Crystal record: ZrSi7C8 (Pm)

This crystal was built from SnSi7C8 (Pm; itself made from SiC by substitution) by replacing Sn by Zr.

Method
VASP relaxed the cell in r2SCAN, with PBE PAW potentials (C, Si, Zr_sv), a 520 eV cutoff, Gaussian smearing of 0.02 eV. That geometry also served for the hybrid HSE06@PBE (GPAW). A copy was also relaxed with PBE (GPAW).

Computing times, on virtual CPUs of a shared server
Method | k-points | One run
r2SCAN (VASP) | 5×8×3 | not given
PBE (GPAW) | 5×8×3 | 4.2 min on 2 CPUs
TPSS (VASP) | 5×8×3 | not given
HSE06@PBE (GPAW) | 3×5×2 | 2.5 min on 4 CPUs
One run is the wall time to compute the 16-atom cell from scratch, at fixed geometry with those k-points, plus any analysis of its bands, orbitals and charges, which differs between methods.

The HSE06@PBE k-mesh misses a band edge, which was reached by a step of 0.55 eV along the r2SCAN bands. The formation energy's elemental references include diamond-cubic C.

Structure
The crystal is monoclinic (Pm). Its primitive cell in fractional coordinates:
a, b, c = 5.433, 3.133, 10.383 Å; α, β, γ = 90°, 89.93°, 90°
C 0.8333 0.5 0.7564
C 0.6674 0 0.2501
C 0.9738 0 0.5191
C 0.9974 0 0.9945
C 0.3352 0 0.7518
C 0.165 0.5 0.2251
C 0.5238 0.5 0.51
C 0.504 0.5 0.9989
Si 0.8331 0.5 0.9366
Si 0.6669 0 0.4425
Si 0.9969 0 0.697
Si 0.9982 0 0.1762
Si 0.335 0 0.9376
Si 0.5053 0.5 0.6923
Si 0.5018 0.5 0.1829
Zr 0.163 0.5 0.4329

Properties
Property | r2SCAN | HSE06@PBE | PBE
Band gap (eV) | 1.68 | 2.34 | 1.37
Formation energy (eV/atom) | −0.236 | n/a | −0.128
Volume per atom (Å³) | 11.05 | n/a | 11.25
Harmonic-mean electron mass (m_e) | 0.456 | n/a | 0.458

In r2SCAN the gap is indirect; the valence edge is mainly C p and Zr d; the conduction edge is mainly Zr d. The tight-binding model GFN1-xTB disagrees on the harmonic-mean electron mass, giving 2.397 m_e.

Stability
At 0 K, the machine-learned potential PET-OMAD-S finds no imaginary vibration in a supercell of 64 atoms.